Relaxed structures: GaAl2As3

Films of GaAl2As3 with (100) faces were cut to different thicknesses. Each has the bulk's composition, and bare surfaces. Indices refer to the conventional cell of the ordered crystal (I-4m2). On the cubic axes of the simpler crystal in which Al and Ga aren't told apart, (100) is of the type {110}. The in-plane lattice was held at the bulk's, and all atoms relaxed.

The (100) surface of GaAl2As3 (I-4m2), 10.1 Å film, relaxed in PBEsol (GPAW):
30
Lattice="17.0356 0 0 0 4.0241 0 0 0 21.0481" pbc="T T F"
As 1.489 0 6.28
As 7.172 0 6.261
As 12.846 0 6.273
Ga 0.312 2.012 6.995
Al 6.007 2.012 6.979
Al 11.688 2.012 6.991
Al 2.695 0 8.436
Ga 8.363 0 8.438
Al 14.041 0 8.434
As 4.123 2.012 8.51
As 9.802 2.012 8.514
As 15.463 2.012 8.527
As 1.349 0 10.524
As 6.998 0 10.524
As 12.687 0 10.524
Al 5.556 2.012 10.524
Al 11.237 2.012 10.524
Ga 16.93 2.012 10.524
As 4.123 2.012 12.538
As 9.802 2.012 12.534
As 15.463 2.012 12.521
Al 2.695 0 12.612
Ga 8.363 0 12.61
Al 14.041 0 12.614
Ga 0.312 2.012 14.053
Al 6.007 2.012 14.069
Al 11.688 2.012 14.057
As 1.489 0 14.768
As 7.172 0 14.787
As 12.846 0 14.775
